Relaxed structures: PdAg2

Films of PdAg2 with (001) faces were cut to different thicknesses. Each has the bulk's composition, and bare surfaces. The in-plane lattice was held at the bulk's, and all atoms relaxed.

The (001) surface of PdAg2 (Pnma), 4.5 Å film, relaxed in r2SCAN:
6
Lattice="7.748 0 0 0 2.8039 0 0 0 15.5756" pbc="T T F"
Ag 1.968 2.103 6.428
Pd 6.98 2.103 6.706
Ag 4.534 0.701 6.89
Ag 0.66 0.701 8.686
Pd 3.106 2.103 8.87
Ag 5.842 2.103 9.147

The (001) surface of PdAg2 (Pnma), 4.5 Å film, relaxed in PBEsol:
6
Lattice="7.696 0 0 0 2.7684 0 0 0 15.5756" pbc="T T F"
Ag 1.958 2.076 6.453
Pd 6.93 2.076 6.7
Ag 4.503 0.692 6.909
Ag 0.655 0.692 8.667
Pd 3.082 2.076 8.875
Ag 5.806 2.076 9.122

The (001) surface of PdAg2 (Pnma), 13.6 Å film, relaxed in r2SCAN:
18
Lattice="7.748 0 0 0 2.8039 0 0 0 24.6317" pbc="T T F"
Ag 2.03 2.103 6.453
Pd 6.982 2.103 6.511
Ag 4.534 0.701 6.852
Ag 0.632 0.701 8.541
Pd 3.131 2.103 8.987
Ag 5.908 2.103 8.989
Pd 4.597 0.701 11.018
Ag 1.813 0.701 11.052
Ag 7.099 2.103 11.497
Ag 3.225 2.103 13.135
Pd 0.723 0.701 13.614
Ag 5.687 0.701 13.579
Ag 2.034 2.103 15.642
Pd 7.005 2.103 15.645
Ag 4.506 0.701 16.09
Ag 0.659 0.701 17.78
Pd 3.108 2.103 18.12
Ag 5.904 2.103 18.179

The (001) surface of PdAg2 (Pnma), 13.6 Å film, relaxed in PBEsol:
18
Lattice="7.696 0 0 0 2.7684 0 0 0 24.6317" pbc="T T F"
Ag 2.004 2.076 6.543
Pd 6.933 2.076 6.578
Ag 4.495 0.692 6.918
Ag 0.615 0.692 8.616
Pd 3.112 2.076 9.036
Ag 5.861 2.076 9.022
Pd 4.569 0.692 11.031
Ag 1.819 0.692 11.086
Ag 7.071 2.076 11.482
Ag 3.223 2.076 13.15
Ag 5.667 0.692 13.546
Pd 0.721 0.692 13.601
Ag 2.013 2.076 15.61
Pd 6.96 2.076 15.595
Ag 4.463 0.692 16.016
Ag 0.647 0.692 17.714
Pd 3.085 2.076 18.054
Ag 5.852 2.076 18.088

The (001) surface of PdAg2 (Pnma), 18.1 Å film, relaxed in r2SCAN:
24
Lattice="7.748 0 0 0 2.8039 0 0 0 29.1597" pbc="T T F"
Ag 2.035 2.103 6.419
Pd 6.992 2.103 6.48
Ag 4.538 0.701 6.822
Ag 0.639 0.701 8.515
Pd 3.14 2.103 8.956
Ag 5.917 2.103 8.956
Ag 1.831 0.701 11.023
Pd 4.607 0.701 10.981
Ag 7.119 2.103 11.453
Ag 3.239 2.103 13.116
Ag 5.7 0.701 13.526
Pd 0.744 0.701 13.583
Ag 2.048 2.103 15.634
Pd 7.004 2.103 15.576
Ag 4.509 0.701 16.044
Ag 0.629 0.701 17.706
Ag 5.917 2.103 18.136
Pd 3.141 2.103 18.179
Ag 1.831 0.701 20.204
Pd 4.608 0.701 20.203
Ag 7.109 2.103 20.645
Ag 3.21 2.103 22.338
Pd 0.756 0.701 22.68
Ag 5.713 0.701 22.741

The (001) surface of PdAg2 (Pnma), 18.1 Å film, relaxed in PBEsol:
24
Lattice="7.696 0 0 0 2.7684 0 0 0 29.1597" pbc="T T F"
Ag 2.015 2.076 6.545
Pd 6.948 2.076 6.577
Ag 4.506 0.692 6.916
Ag 0.627 0.692 8.622
Pd 3.124 2.076 9.037
Ag 5.872 2.076 9.018
Pd 4.58 0.692 11.026
Ag 1.841 0.692 11.09
Ag 7.094 2.076 11.467
Ag 3.236 2.076 13.17
Ag 5.682 0.692 13.519
Pd 0.741 0.692 13.601
Ag 2.014 2.076 15.641
Pd 6.955 2.076 15.559
Ag 4.46 0.692 15.989
Ag 0.602 0.692 17.692
Pd 3.116 2.076 18.134
Ag 5.855 2.076 18.069
Ag 1.824 0.692 20.141
Pd 4.572 0.692 20.123
Ag 7.069 2.076 20.538
Ag 3.19 2.076 22.243
Pd 0.748 0.692 22.582
Ag 5.681 0.692 22.615
